Relaxed structures: AlAs

Hydrostatic pressure was applied to AlAs. The atoms and the lattice relaxed at each pressure.

AlAs (F-43m), at 2 GPa, relaxed in PBE+D3 (VASP):
{"group": "F-43m", "cell": {"a": 5.648}, "sites": [["Al", "4a", 0, 0, 0], ["As", "4d", 0.25, 0.25, 0.75]]}

AlAs (F-43m), at 2 GPa, relaxed in LDA (SIESTA):
{"group": "F-43m", "cell": {"a": 5.609}, "sites": [["Al", "4a", 0, 0, 0], ["As", "4d", 0.25, 0.25, 0.75]]}

AlAs (F-43m), at 4 GPa, relaxed in PBE+D3 (VASP):
{"group": "F-43m", "cell": {"a": 5.602}, "sites": [["Al", "4a", 0, 0, 0], ["As", "4d", 0.25, 0.25, 0.75]]}

AlAs (F-43m), at 4 GPa, relaxed in LDA (SIESTA):
{"group": "F-43m", "cell": {"a": 5.565}, "sites": [["Al", "4a", 0, 0, 0], ["As", "4d", 0.25, 0.25, 0.75]]}

AlAs (F-43m), at 6 GPa, relaxed in PBE+D3 (VASP):
{"group": "F-43m", "cell": {"a": 5.561}, "sites": [["Al", "4a", 0, 0, 0], ["As", "4d", 0.25, 0.25, 0.75]]}

AlAs (F-43m), at 6 GPa, relaxed in r2SCAN (VASP):
{"group": "F-43m", "cell": {"a": 5.549}, "sites": [["Al", "4a", 0, 0, 0], ["As", "4d", 0.25, 0.25, 0.75]]}

AlAs (F-43m), at 6 GPa, relaxed in LDA (SIESTA):
{"group": "F-43m", "cell": {"a": 5.526}, "sites": [["Al", "4a", 0, 0, 0], ["As", "4d", 0.25, 0.25, 0.75]]}
